Computed properties of Tl2CdGeO4 (I-4)

This crystal was modelled from K2CdGeO4 (I-4) by replacing K by Tl.

How was it computed?
Structure relaxed by PBEsol in the program VASP. Relaxed separately: the hybrid HSE06 (VASP) and the machine-learned potential MACE-MPA-0.

Computing times, on virtual CPUs of a shared AMD EPYC server
Method | k-points | One run
PBEsol (VASP) | 6×6×6 | 2.7 min on 1 CPU
rMGGAC (VASP) | 6×6×6 | 4.1 min on 2 CPUs
DD-RSH-CAM (VASP) | 3×3×3 | 3.9 min on 8 CPUs
HSE06 (VASP) | 3×3×3 | 2.9 min on 16 CPUs
MACE-MPA-0 | n/a | under 1 s on 1 CPU
One run is the wall time to compute the 8-atom cell from scratch, at fixed geometry with those k-points, plus any analysis of its bands, orbitals and charges, which differs between methods. One run of DD-RSH-CAM (VASP) leaves out the run for its permittivity. Semilocal runs correct the energies, forces and stresses of HSE06 (VASP) for a coarse k-mesh, and a single run's time leaves them out.

A machine-learned potential finds that this structure, once disturbed, distorts and gains at least 28 meV per atom. Spin-orbit coupling is left out of the properties listed below, though the crystal holds Tl. The HSE06 k-mesh is coarse, which can put its gap about 0.05 eV off.

Where are the atoms?
data_Tl2CdGeO4
_symmetry_space_group_name_H-M 'I-4'
_symmetry_Int_Tables_number 82
_cell_length_a 5.978
_cell_length_b 5.978
_cell_length_c 7.663
_cell_angle_alpha 90
_cell_angle_beta 90
_cell_angle_gamma 90
loop_
_atom_site_label
_atom_site_fract_x
_atom_site_fract_y
_atom_site_fract_z
O1 0.2049 0.3575 0.1244
Tl1 0 0 0
Tl2 0.5 0 0.25
Ge1 0 0.5 0.25
Cd1 0 0 0.5

What does the calculation predict?
Band gap (eV): PBEsol gives 1.90, HSE06 gives 3.05
Formation energy (eV/atom): PBEsol gives −1.175, HSE06 gives −1.173, MACE-MPA-0 gives −1.277
Volume per atom (Å³): PBEsol gives 17.11, HSE06 gives 18.00, MACE-MPA-0 gives 18.62
Harmonic-mean hole mass (m_e): PBEsol gives 1.23
Long-wavelength refractive index: PBEsol gives 2.43
Highest TO phonon at Γ (cm⁻¹): PBEsol gives 718, MACE-MPA-0 gives 688

In PBEsol the gap is indirect; the valence edge is mainly O p and Tl s; the conduction edge is mainly Tl p and O p.

What is known of its stability?
At 0 K, PBEsol finds it unstable, with imaginary vibration at the zone centre (down to 90i cm⁻¹).